Relaxed structures: MgPt2Zn2Ga2

In MgPt2Zn2Ga2, one Pt atom in 8 was replaced by Al, Ni or Pd. All runs used one cell of 28 atoms, in which the atoms and the lattice relaxed.

MgPt2Zn2Ga2 (R-3m), relaxed in r2SCAN+rVV10:
{"group": "R-3m", "cell": {"a": 4.316, "c": 20.425}, "sites": [["Ga", "6c", 0, 0, 0.3997], ["Mg", "3a", 0, 0, 0], ["Pt", "6c", 0, 0, 0.259], ["Zn", "6c", 0, 0, 0.1345]]}

MgPt2Zn2Ga2 (R-3m), relaxed in HSE06:
{"group": "R-3m", "cell": {"a": 4.346, "c": 20.567}, "sites": [["Ga", "6c", 0, 0, 0.4003], ["Mg", "3a", 0, 0, 0], ["Pt", "6c", 0, 0, 0.26], ["Zn", "6c", 0, 0, 0.135]]}

MgPt2Zn2Ga2 (R-3m), relaxed in HISS:
{"group": "R-3m", "cell": {"a": 4.328, "c": 20.491}, "sites": [["Ga", "6c", 0, 0, 0.4007], ["Mg", "3a", 0, 0, 0], ["Pt", "6c", 0, 0, 0.2598], ["Zn", "6c", 0, 0, 0.1348]]}

Al substituting for Pt in MgPt2Zn2Ga2 (R-3m), 1 in 8, relaxed in r2SCAN:
{"group": "R3m", "cell": {"a": 8.641, "c": 20.917}, "sites": [["Al", "3a", 0, 0, 0.2461], ["Ga", "3a", 0, 0, 0.412], ["Ga", "3a", 0, 0, 0.6062], ["Ga", "9b", 0.167, 0.334, 0.9385], ["Ga", "9b", 0.167, 0.334, 0.7314], ["Mg", "3a", 0, 0, 0.9981], ["Mg", "9b", 0.0035, 0.5017, 0.0011], ["Pt", "3a", 0, 0, 0.7419], ["Pt", "9b", 0.0002, 0.5001, 0.2573], ["Pt", "9b", 0.1676, 0.3353, 0.0738], ["Zn", "3a", 0, 0, 0.1281], ["Zn", "3a", 0, 0, 0.8659], ["Zn", "9b", 0.1709, 0.3418, 0.468], ["Zn", "9b", 0.1724, 0.3448, 0.1972]]}

Al substituting for Pt in MgPt2Zn2Ga2 (R-3m), 1 in 8, relaxed in PBEsol:
{"group": "R3m", "cell": {"a": 8.626, "c": 20.772}, "sites": [["Al", "3a", 0, 0, 0.2462], ["Ga", "3a", 0, 0, 0.4144], ["Ga", "3a", 0, 0, 0.6072], ["Ga", "9b", 0.1669, 0.3339, 0.9378], ["Ga", "9b", 0.1669, 0.3339, 0.7307], ["Mg", "3a", 0, 0, 0.9979], ["Mg", "9b", 0.0055, 0.5028, 0.0012], ["Pt", "3a", 0, 0, 0.7415], ["Pt", "9b", 0.0005, 0.5002, 0.2581], ["Pt", "9b", 0.1675, 0.3349, 0.0734], ["Zn", "3a", 0, 0, 0.1279], ["Zn", "3a", 0, 0, 0.8659], ["Zn", "9b", 0.1716, 0.3433, 0.4682], ["Zn", "9b", 0.174, 0.3479, 0.197]]}

Al substituting for Pt in MgPt2Zn2Ga2 (R-3m), 1 in 8, relaxed in r2SCAN+rVV10:
{"group": "R3m", "cell": {"a": 8.617, "c": 20.789}, "sites": [["Al", "3a", 0, 0, 0.2463], ["Ga", "3a", 0, 0, 0.4124], ["Ga", "3a", 0, 0, 0.6061], ["Ga", "9b", 0.167, 0.334, 0.7314], ["Ga", "9b", 0.167, 0.3341, 0.9382], ["Mg", "3a", 0, 0, 0.9981], ["Mg", "9b", 0.0037, 0.5019, 0.001], ["Pt", "3a", 0, 0, 0.7416], ["Pt", "9b", 0.0002, 0.5001, 0.2575], ["Pt", "9b", 0.1676, 0.3352, 0.0737], ["Zn", "3a", 0, 0, 0.1281], ["Zn", "3a", 0, 0, 0.8659], ["Zn", "9b", 0.1709, 0.3417, 0.4679], ["Zn", "9b", 0.1722, 0.3444, 0.1973]]}

Al substituting for Pt in MgPt2Zn2Ga2 (R-3m), 1 in 8, relaxed in HSE06:
{"group": "R3m", "cell": {"a": 8.684, "c": 20.944}, "sites": [["Al", "3a", 0, 0, 0.248], ["Ga", "3a", 0, 0, 0.4111], ["Ga", "3a", 0, 0, 0.6052], ["Ga", "9b", 0.0005, 0.5002, 0.6047], ["Ga", "9b", 0.167, 0.3339, 0.7325], ["Mg", "3a", 0, 0, 0.9986], ["Mg", "9b", 0.0023, 0.5012, 0.0011], ["Pt", "3a", 0, 0, 0.741], ["Pt", "9b", 0.0004, 0.5002, 0.2581], ["Pt", "9b", 0.1675, 0.3349, 0.0728], ["Zn", "3a", 0, 0, 0.1286], ["Zn", "3a", 0, 0, 0.866], ["Zn", "9b", 0.171, 0.342, 0.4679], ["Zn", "9b", 0.1729, 0.3457, 0.1967]]}

Al substituting for Pt in MgPt2Zn2Ga2 (R-3m), 1 in 8, relaxed in HISS:
{"group": "R3m", "cell": {"a": 8.651, "c": 20.835}, "sites": [["Al", "3a", 0, 0, 0.2483], ["Ga", "3a", 0, 0, 0.4102], ["Ga", "3a", 0, 0, 0.6038], ["Ga", "9b", 0.0006, 0.5003, 0.6045], ["Ga", "9b", 0.1669, 0.3339, 0.7337], ["Mg", "3a", 0, 0, 0.9987], ["Mg", "9b", 0.0011, 0.5005, 0.001], ["Pt", "3a", 0, 0, 0.7409], ["Pt", "9b", 0.0003, 0.5001, 0.2579], ["Pt", "9b", 0.1674, 0.3348, 0.0729], ["Zn", "3a", 0, 0, 0.1285], ["Zn", "3a", 0, 0, 0.8661], ["Zn", "9b", 0.1703, 0.3406, 0.4675], ["Zn", "9b", 0.1719, 0.3439, 0.197]]}

Ni substituting for Pt in MgPt2Zn2Ga2 (R-3m), 1 in 8, relaxed in r2SCAN:
{"group": "R3m", "cell": {"a": 8.61, "c": 20.478}, "sites": [["Ga", "3a", 0, 0, 0.3885], ["Ga", "3a", 0, 0, 0.5916], ["Ga", "9b", 0.167, 0.3341, 0.7346], ["Ga", "9b", 0.1733, 0.3467, 0.9342], ["Mg", "3a", 0, 0, 0.9999], ["Mg", "9b", 0.1717, 0.3435, 0.3334], ["Ni", "3a", 0, 0, 0.2582], ["Pt", "3a", 0, 0, 0.7435], ["Pt", "9b", 0.1677, 0.3354, 0.0746], ["Pt", "9b", 0.168, 0.336, 0.5929], ["Zn", "3a", 0, 0, 0.1376], ["Zn", "3a", 0, 0, 0.8669], ["Zn", "9b", 0.0079, 0.504, 0.1352], ["Zn", "9b", 0.0166, 0.5083, 0.8663]]}

Ni substituting for Pt in MgPt2Zn2Ga2 (R-3m), 1 in 8, relaxed in PBEsol:
{"group": "R3m", "cell": {"a": 8.592, "c": 20.325}, "sites": [["Ga", "3a", 0, 0, 0.3876], ["Ga", "3a", 0, 0, 0.589], ["Ga", "9b", 0.1671, 0.3341, 0.7357], ["Ga", "9b", 0.1734, 0.3468, 0.9341], ["Mg", "3a", 0, 0, 0.0001], ["Mg", "9b", 0.1726, 0.3453, 0.3334], ["Ni", "3a", 0, 0, 0.2586], ["Pt", "3a", 0, 0, 0.7433], ["Pt", "9b", 0.1679, 0.3359, 0.0738], ["Pt", "9b", 0.1682, 0.3363, 0.5937], ["Zn", "3a", 0, 0, 0.1377], ["Zn", "3a", 0, 0, 0.867], ["Zn", "9b", 0.0091, 0.5046, 0.1355], ["Zn", "9b", 0.0168, 0.5084, 0.866]]}

Ni substituting for Pt in MgPt2Zn2Ga2 (R-3m), 1 in 8, relaxed in r2SCAN+rVV10:
{"group": "R3m", "cell": {"a": 8.586, "c": 20.351}, "sites": [["Ga", "3a", 0, 0, 0.389], ["Ga", "3a", 0, 0, 0.5918], ["Ga", "9b", 0.167, 0.3341, 0.7348], ["Ga", "9b", 0.1733, 0.3467, 0.934], ["Mg", "3a", 0, 0, 0.9999], ["Mg", "9b", 0.1714, 0.3428, 0.3334], ["Ni", "3a", 0, 0, 0.2584], ["Pt", "3a", 0, 0, 0.743], ["Pt", "9b", 0.1677, 0.3353, 0.0743], ["Pt", "9b", 0.168, 0.3361, 0.5931], ["Zn", "3a", 0, 0, 0.1377], ["Zn", "3a", 0, 0, 0.8668], ["Zn", "9b", 0.0076, 0.5038, 0.1352], ["Zn", "9b", 0.0161, 0.5081, 0.8663]]}

Ni substituting for Pt in MgPt2Zn2Ga2 (R-3m), 1 in 8, relaxed in HSE06:
{"group": "R3m", "cell": {"a": 8.651, "c": 20.471}, "sites": [["Ga", "3a", 0, 0, 0.3912], ["Ga", "3a", 0, 0, 0.593], ["Ga", "9b", 0.167, 0.3339, 0.7357], ["Ga", "9b", 0.1729, 0.3458, 0.9332], ["Mg", "3a", 0, 0, 0.9997], ["Mg", "9b", 0.1708, 0.3415, 0.3335], ["Ni", "3a", 0, 0, 0.2592], ["Pt", "3a", 0, 0, 0.7414], ["Pt", "9b", 0.1675, 0.3349, 0.0729], ["Pt", "9b", 0.1678, 0.3356, 0.594], ["Zn", "3a", 0, 0, 0.1378], ["Zn", "3a", 0, 0, 0.8659], ["Zn", "9b", 0.0076, 0.5038, 0.1356], ["Zn", "9b", 0.0132, 0.5066, 0.8656]]}

Ni substituting for Pt in MgPt2Zn2Ga2 (R-3m), 1 in 8, relaxed in HISS:
{"group": "R3m", "cell": {"a": 8.616, "c": 20.389}, "sites": [["Ga", "3a", 0, 0, 0.3926], ["Ga", "3a", 0, 0, 0.5939], ["Ga", "9b", 0.1669, 0.3338, 0.736], ["Ga", "9b", 0.1729, 0.3457, 0.9325], ["Mg", "3a", 0, 0, 0.9997], ["Mg", "9b", 0.17, 0.3399, 0.3334], ["Ni", "3a", 0, 0, 0.2593], ["Pt", "3a", 0, 0, 0.7412], ["Pt", "9b", 0.1673, 0.3347, 0.073], ["Pt", "9b", 0.1678, 0.3355, 0.5938], ["Zn", "3a", 0, 0, 0.1378], ["Zn", "3a", 0, 0, 0.8659], ["Zn", "9b", 0.0064, 0.5032, 0.1354], ["Zn", "9b", 0.0123, 0.5061, 0.8658]]}

Pd substituting for Pt in MgPt2Zn2Ga2 (R-3m), 1 in 8, relaxed in r2SCAN:
{"group": "R3m", "cell": {"a": 8.658, "c": 20.522}, "sites": [["Ga", "3a", 0, 0, 0.4009], ["Ga", "3a", 0, 0, 0.6002], ["Ga", "9b", 0.1668, 0.3336, 0.733], ["Ga", "9b", 0.1669, 0.3337, 0.9334], ["Mg", "3a", 0, 0, 0.9999], ["Mg", "9b", 0.1673, 0.3347, 0.3335], ["Pd", "3a", 0, 0, 0.2595], ["Pt", "3a", 0, 0, 0.7413], ["Pt", "9b", 0.1667, 0.3334, 0.592], ["Pt", "9b", 0.167, 0.334, 0.074], ["Zn", "3a", 0, 0, 0.135], ["Zn", "3a", 0, 0, 0.8657], ["Zn", "9b", 0.003, 0.5015, 0.8654], ["Zn", "9b", 0.1669, 0.3338, 0.4679]]}

Pd substituting for Pt in MgPt2Zn2Ga2 (R-3m), 1 in 8, relaxed in PBEsol:
{"group": "R3m", "cell": {"a": 8.638, "c": 20.366}, "sites": [["Ga", "3a", 0, 0, 0.4014], ["Ga", "3a", 0, 0, 0.5997], ["Ga", "9b", 0.1668, 0.3336, 0.7334], ["Ga", "9b", 0.167, 0.3341, 0.9327], ["Mg", "3a", 0, 0, 0.9999], ["Mg", "9b", 0.1672, 0.3343, 0.3334], ["Pd", "3a", 0, 0, 0.2605], ["Pt", "3a", 0, 0, 0.7406], ["Pt", "9b", 0.1667, 0.3334, 0.5928], ["Pt", "9b", 0.167, 0.334, 0.0733], ["Zn", "3a", 0, 0, 0.1355], ["Zn", "3a", 0, 0, 0.8654], ["Zn", "9b", 0.0026, 0.5013, 0.8651], ["Zn", "9b", 0.167, 0.3339, 0.4682]]}

Pd substituting for Pt in MgPt2Zn2Ga2 (R-3m), 1 in 8, relaxed in r2SCAN+rVV10:
{"group": "R3m", "cell": {"a": 8.632, "c": 20.398}, "sites": [["Ga", "3a", 0, 0, 0.4011], ["Ga", "3a", 0, 0, 0.6001], ["Ga", "9b", 0.1668, 0.3336, 0.7332], ["Ga", "9b", 0.1669, 0.3339, 0.9331], ["Mg", "3a", 0, 0, 0.9999], ["Mg", "9b", 0.1673, 0.3345, 0.3335], ["Pd", "3a", 0, 0, 0.2599], ["Pt", "3a", 0, 0, 0.741], ["Pt", "9b", 0.1667, 0.3334, 0.5923], ["Pt", "9b", 0.167, 0.334, 0.0738], ["Zn", "3a", 0, 0, 0.1351], ["Zn", "3a", 0, 0, 0.8657], ["Zn", "9b", 0.0029, 0.5014, 0.8654], ["Zn", "9b", 0.1669, 0.3338, 0.4679]]}

Pd substituting for Pt in MgPt2Zn2Ga2 (R-3m), 1 in 8, relaxed in HSE06:
{"group": "R3m", "cell": {"a": 8.693, "c": 20.543}, "sites": [["Ga", "3a", 0, 0, 0.4025], ["Ga", "3a", 0, 0, 0.5998], ["Ga", "9b", 0.1667, 0.3334, 0.9324], ["Ga", "9b", 0.1668, 0.3336, 0.7338], ["Mg", "3a", 0, 0, 0.9999], ["Mg", "9b", 0.1671, 0.3342, 0.3335], ["Pd", "3a", 0, 0, 0.2611], ["Pt", "3a", 0, 0, 0.74], ["Pt", "9b", 0, 0.5, 0.2598], ["Pt", "9b", 0.167, 0.334, 0.0726], ["Zn", "3a", 0, 0, 0.1357], ["Zn", "3a", 0, 0, 0.8652], ["Zn", "9b", 0.0012, 0.5006, 0.8647], ["Zn", "9b", 0.1673, 0.3346, 0.4684]]}

Pd substituting for Pt in MgPt2Zn2Ga2 (R-3m), 1 in 8, relaxed in HISS:
{"group": "R3m", "cell": {"a": 8.657, "c": 20.466}, "sites": [["Ga", "3a", 0, 0, 0.4032], ["Ga", "3a", 0, 0, 0.5998], ["Ga", "9b", 0.0004, 0.5002, 0.5987], ["Ga", "9b", 0.1668, 0.3336, 0.7341], ["Mg", "3a", 0, 0, 0], ["Mg", "9b", 0.167, 0.334, 0.3335], ["Pd", "3a", 0, 0, 0.2612], ["Pt", "3a", 0, 0, 0.74], ["Pt", "9b", 0.0001, 0.5001, 0.2596], ["Pt", "9b", 0.167, 0.334, 0.0727], ["Zn", "3a", 0, 0, 0.1355], ["Zn", "3a", 0, 0, 0.8653], ["Zn", "9b", 0.0007, 0.5003, 0.8649], ["Zn", "9b", 0.1674, 0.3349, 0.4681]]}
